Relaxed structures: TaNb3Co8

A uniaxial stress strained TaNb3Co8 along [0001]. Positive strain is tensile. Indices refer to the conventional cell of the ordered crystal (R3m). On the cubic axes of the simpler crystal in which Nb and Ta aren't told apart, [0001] is of the type <111>. The atoms and the rest of the lattice relaxed, so that the only stress is the imposed one.

TaNb3Co8 (R3m), -0.8% uniaxial strain along [0001], spin-polarized, relaxed in PBE (VASP):
{"group": "R3m", "cell": {"a": 4.762, "c": 23.086}, "sites": [["Co", "3a", 0, 0, 0.3126], ["Co", "3a", 0, 0, 0.8125], ["Co", "9b", 0.0018, 0.5009, 0.563], ["Co", "9b", 0.1673, 0.3346, 0.3954], ["Nb", "3a", 0, 0, 0.127], ["Nb", "3a", 0, 0, 0.4983], ["Nb", "3a", 0, 0, 0.6235], ["Ta", "3a", 0, 0, 0.0012]]}

TaNb3Co8 (R3m), +0.8% uniaxial strain along [0001], spin-polarized, relaxed in PBE (VASP):
{"group": "R3m", "cell": {"a": 4.742, "c": 23.458}, "sites": [["Co", "3a", 0, 0, 0.1875], ["Co", "3a", 0, 0, 0.6874], ["Co", "9b", 0.0011, 0.5006, 0.9379], ["Co", "9b", 0.1675, 0.335, 0.7704], ["Nb", "3a", 0, 0, 0.3769], ["Nb", "3a", 0, 0, 0.5013], ["Nb", "3a", 0, 0, 0.8735], ["Ta", "3a", 0, 0, 0.9985]]}

TaNb3Co8 (R3m), +1.6% uniaxial strain along [0001], spin-polarized, relaxed in PBE (VASP):
{"group": "R3m", "cell": {"a": 4.733, "c": 23.645}, "sites": [["Co", "3a", 0, 0, 0.3126], ["Co", "3a", 0, 0, 0.8125], ["Co", "9b", 0.0015, 0.5007, 0.5629], ["Co", "9b", 0.1672, 0.3343, 0.3954], ["Nb", "3a", 0, 0, 0.1261], ["Nb", "3a", 0, 0, 0.499], ["Nb", "3a", 0, 0, 0.623], ["Ta", "3a", 0, 0, 0.0016]]}

TaNb3Co8 (R3m), +1.6% uniaxial strain along [0001], other dimensions held, spin-polarized, relaxed in PBE (VASP):
{"group": "R3m", "cell": {"a": 4.752, "c": 23.645}, "sites": [["Co", "3a", 0, 0, 0.3126], ["Co", "3a", 0, 0, 0.8125], ["Co", "9b", 0.0016, 0.5008, 0.5629], ["Co", "9b", 0.1672, 0.3345, 0.3954], ["Nb", "3a", 0, 0, 0.1265], ["Nb", "3a", 0, 0, 0.4987], ["Nb", "3a", 0, 0, 0.6229], ["Ta", "3a", 0, 0, 0.0017]]}
